Relaxed structures: Ta

The outermost plane of Ta on both faces of a (110) film of Ta was replaced by Fe, W or Au. The film has 6 atoms in its cell. They relaxed, at the in-plane lattice that an earlier step gave it.

A (110) film of Ta, about 14 Å thick, with Fe for the outermost Ta, spin-polarized, relaxed in PBEsol (GPAW):
6
Lattice="2.843 0 0 -0.9477 2.6804 0 0 0 24.3867" pbc="T T F"
Fe 0.948 1.34 6.844
Ta 0 0 8.705
Ta 0.948 1.34 11.044
Ta 0 0 13.343
Ta 0.948 1.34 15.682
Fe 0 0 17.543

A (110) film of Ta, about 14 Å thick, with Au for the outermost Ta, relaxed in PBEsol (GPAW):
6
Lattice="2.843 0 0 -0.9477 2.6804 0 0 0 24.3867" pbc="T T F"
Au 0.948 1.34 6.528
Ta 0 0 8.759
Ta 0.948 1.34 11.035
Ta 0 0 13.351
Ta 0.948 1.34 15.628
Au 0 0 17.858
